Tetragonal ZrIn2Zn from first principles

ZrIn2Zn was modelled from ZrIn2Ga (I4/mmm) by replacing Ga by Zn.

The geometry is from r2SCAN (our DFT code, 500 eV cutoff) under symmetry constraints. Values from the hybrid HSE06 (our DFT code) follow a separate relaxation.

Computing times, on virtual CPUs of a shared Intel Xeon server
Method | k-points | One run
r2SCAN (our DFT code) | 9×9×9 | 44 s on 1 CPU
TPSS (VASP) | 9×9×9 | not given
SCAN+rVV10 (VASP) | 9×9×9 | not given
HSE06 (our DFT code) | 7×7×7 | 38 s on 2 CPUs
One run is the wall time to compute the 4-atom cell from scratch, at fixed geometry with those k-points, plus any analysis of its bands, orbitals and charges, which differs between methods.

The plasma energy is the unscreened one, from the bands' slopes on the Fermi surface, which was sampled on a fine grid of its own, and not on the k-mesh. It is not the plasmon's energy, which is shifted by transitions between bands. Among metals that have been measured, Drude fits to optical data mostly come within 10% of such values for simple and noble metals. They are up to about 40% lower for transition metals and their compounds, and lower still for strongly correlated ones. The mean over directions is a root mean square. The resistivity is only the part that phonons cause in a perfect, ordered crystal, by the Boltzmann equation with harmonic phonons and no thermal expansion. In tests, half of 74 compounds measured 1.1 to 2 times r2SCAN's value, or 1.2 to 2.1 times PBEsol's, in part from their defects. A quarter measured more, carbides often several times as much, and a few about a third less than was computed. The mean over directions is the inverse of the mean conductivity, and is near a polycrystal's value. HSE06 tends to make a metal's bands too wide and its moments too large, so a GGA is often nearer to measurement.

The crystal is tetragonal (I4/mmm). Its primitive cell in extended XYZ format, in Å:
4
Lattice="0 -4.1645 0 -4.1645 0 0 2.0823 -2.0823 -4.7569" pbc="T T T"
Zn -2.082 -2.082 0
Zr 0 0 0
In -2.082 -4.165 -2.378
In 0 -2.082 -2.378

Property | r2SCAN | HSE06
Formation energy (eV/atom) | −0.235 | −0.216
Volume per atom (Å³) | 20.62 | 20.74
Resistivity from phonons at 300 K (mean over directions), in μΩ cm | 29.3 | n/a
Drude plasma energy (mean over directions), in eV | 5.05 | n/a

It has no band gap in r2SCAN, and the states at the Fermi level are mainly Zr d and In p. It has none in HSE06 either. Local-orbital vdW-DF2 in the program SIESTA disagrees on the volume per atom, giving 23.09 Å³.

At 0 K, r2SCAN finds no imaginary vibration in a supercell of 256 atoms.